Relaxed structures: WMo3Se8

One point defect at a time was put into WMo3Se8: Se vacancy (site 2 of 4); W-on-Se antisite (site 4 of 4). The perfect cell has 24 atoms. Its lattice was held, and the atoms relaxed.

A neutral Se vacancy (site 2 of 4) in WMo3Se8 (Pmm2), 24-atom cell, relaxed in rev-vdW-DF2 (VASP):
23
Lattice="-6.606 0 0 3.303 0 5.7213 0 13.0385 0" pbc="T T T"
Mo -1.651 0.007 0.901
Se -1.651 4.825 0.948
Mo -4.954 0.013 0.954
Se -4.954 4.825 0.952
Se -4.954 8.186 0.952
Se -1.651 8.188 0.953
Se -3.309 1.68 1.904
Se 0.006 1.68 1.904
W -3.302 6.505 1.913
W -0.001 6.505 1.913
Se -3.275 11.39 1.924
Se -0.028 11.39 1.924
Mo -3.349 0.007 3.842
Mo 0.046 0.007 3.842
Se -3.307 4.823 3.817
Se 0.004 4.823 3.817
Se -3.302 8.189 3.814
Se -0.001 8.189 3.814
Se -1.651 11.39 4.735
Se -1.651 1.68 4.775
Mo -1.651 6.504 4.761
Mo 1.651 6.51 4.762
Se 1.651 11.356 4.768

A neutral W-on-Se antisite (site 4 of 4) in WMo3Se8 (Pmm2), 24-atom cell, spin-polarized, relaxed in rev-vdW-DF2 (VASP):
24
Lattice="-6.606 0 0 3.303 0 5.7213 0 13.0385 0" pbc="T T T"
Se -4.971 4.78 0.949
Se -1.635 4.78 0.949
Se -4.947 8.148 0.934
Se -1.659 8.148 0.934
Mo -5 0.057 0.991
Mo -1.606 0.057 0.991
Se -3.303 1.746 1.942
W 0 1.831 1.944
W -3.303 6.457 1.907
W 0 6.485 1.899
Se -3.303 11.405 1.926
Se 0 11.365 1.918
Mo -3.303 0.048 3.826
Mo 0 0.049 3.779
Se -3.303 4.77 3.801
Se 0 4.772 3.777
Se -3.303 8.147 3.803
Se 0 8.15 3.81
Mo -1.656 6.453 4.745
Mo 1.656 6.453 4.745
Se -1.671 1.743 4.766
Se 1.671 1.743 4.766
Se -1.663 11.399 4.777
Se 1.663 11.399 4.777
